Relaxed structures: TaIrSi

The amount of Ag in TaIrSi was varied, by putting it in place of one Ir atom in cells of 24 and 12 atoms. In each cell the atoms and the lattice relaxed.

Ag substituting for Ir in TaIrSi (Pnma), 12.5% Ag, relaxed in r2SCAN:
24
Lattice="-6.4117 3.7764 0.0171 6.4117 3.7764 -0.0171 0.0195 3.7764 -7.3268" pbc="T T T"
Ag -2.219 8.497 -6.843
Ir 4.142 8.497 -6.845
Si 1.684 4.721 -6.406
Si 1.722 8.497 -6.421
Ta -0.138 6.589 -6.06
Ta -0.138 10.405 -6.06
Ta -3.363 6.619 -4.884
Ta 3.049 6.599 -4.901
Si -1.485 4.721 -4.58
Si -1.442 8.497 -4.514
Ir 0.931 4.721 -4.138
Ir 0.972 8.497 -4.139
Ir -0.911 2.843 -3.189
Ir -0.911 6.598 -3.189
Si 1.497 2.839 -2.747
Si 1.497 6.602 -2.747
Ta -3.029 4.721 -2.449
Ta 3.362 4.721 -2.438
Ta 0.179 0.944 -1.268
Ta 0.143 4.721 -1.26
Si -1.715 2.789 -0.95
Si -1.715 6.652 -0.95
Ir -4.145 2.833 -0.463
Ir 2.266 2.831 -0.48

Ag substituting for Ir in TaIrSi (Pnma), 12.5% Ag, relaxed in PBEsol:
24
Lattice="-6.3768 3.773 0.0174 6.3768 3.773 -0.0174 0.0199 3.773 -7.3047" pbc="T T T"
Ag -2.206 8.489 -6.828
Ir 4.124 8.489 -6.833
Si 1.671 4.716 -6.388
Si 1.708 8.489 -6.4
Ta -0.139 6.584 -6.034
Ta -0.139 10.394 -6.034
Ta -3.348 6.612 -4.877
Ta 3.029 6.593 -4.894
Si -1.485 4.716 -4.567
Si -1.442 8.489 -4.506
Ir 0.928 4.716 -4.119
Ir 0.967 8.489 -4.121
Ir -0.908 2.84 -3.187
Ir -0.908 6.592 -3.187
Si 1.496 2.835 -2.738
Si 1.496 6.597 -2.738
Ta -3.011 4.716 -2.436
Ta 3.347 4.716 -2.421
Ta 0.179 0.943 -1.272
Ta 0.148 4.716 -1.263
Si -1.7 2.791 -0.945
Si -1.7 6.642 -0.945
Ir -4.123 2.831 -0.453
Ir 2.254 2.829 -0.471

Ag substituting for Ir in TaIrSi (Pnma), 12.5% Ag, relaxed in HSE06:
24
Lattice="-6.4091 3.7678 0.0177 6.4091 3.7678 -0.0177 0.0203 3.7678 -7.3031" pbc="T T T"
Ag -2.219 8.478 -6.823
Ir 4.132 8.478 -6.824
Si 1.684 4.71 -6.385
Si 1.72 8.478 -6.4
Ta -0.133 6.572 -6.04
Ta -0.133 10.383 -6.04
Ta -3.358 6.601 -4.867
Ta 3.051 6.586 -4.884
Si -1.482 4.71 -4.567
Si -1.438 8.478 -4.495
Ir 0.927 4.71 -4.124
Ir 0.968 8.478 -4.121
Ir -0.904 2.837 -3.181
Ir -0.904 6.583 -3.181
Si 1.497 2.833 -2.739
Si 1.497 6.586 -2.739
Ta -3.03 4.71 -2.441
Ta 3.357 4.71 -2.433
Ta 0.175 0.942 -1.263
Ta 0.139 4.71 -1.257
Si -1.714 2.78 -0.947
Si -1.714 6.64 -0.947
Ir -4.14 2.825 -0.461
Ir 2.269 2.826 -0.479

Ag substituting for Ir in TaIrSi (Pnma), 25% Ag, relaxed in r2SCAN:
12
Lattice="0 -3.7866 0 -6.4163 0 0.0344 0.0393 0 -7.3739" pbc="T T T"
Ag -2.214 -2.84 -6.869
Si -4.726 -2.84 -6.415
Ta -0.12 -0.947 -6.084
Ta -3.366 -0.947 -4.861
Si -1.436 -2.84 -4.55
Ir -5.443 -2.84 -4.124
Ir -0.882 -0.947 -3.226
Si -4.901 -0.947 -2.72
Ta -3.022 -2.84 -2.481
Ta -6.252 -2.84 -1.26
Si -1.722 -0.947 -1.005
Ir -4.179 -0.947 -0.442

Ag substituting for Ir in TaIrSi (Pnma), 25% Ag, relaxed in PBEsol:
12
Lattice="0 -3.7854 0 -6.376 0 0.0365 0.0416 0 -7.3467" pbc="T T T"
Ag -2.196 -2.839 -6.849
Si -4.698 -2.839 -6.391
Ta -0.119 -0.946 -6.055
Ta -3.348 -0.946 -4.852
Si -1.436 -2.839 -4.538
Ir -5.406 -2.839 -4.102
Ir -0.88 -0.946 -3.22
Si -4.863 -0.946 -2.707
Ta -3 -2.839 -2.461
Ta -6.207 -2.839 -1.26
Si -1.703 -0.946 -0.994
Ir -4.147 -0.946 -0.431

Ag substituting for Ir in TaIrSi (Pnma), 25% Ag, relaxed in HSE06:
12
Lattice="0 -3.7772 0 -6.4168 0 0.0359 0.0412 0 -7.3558" pbc="T T T"
Ag -2.215 -2.833 -6.853
Si -4.727 -2.833 -6.395
Ta -0.114 -0.944 -6.069
Ta -3.363 -0.944 -4.841
Si -1.429 -2.833 -4.536
Ir -5.446 -2.833 -4.109
Ir -0.874 -0.944 -3.222
Si -4.901 -0.944 -2.712
Ta -3.022 -2.833 -2.479
Ta -6.256 -2.833 -1.257
Si -1.723 -0.944 -1.007
Ir -4.183 -0.944 -0.44
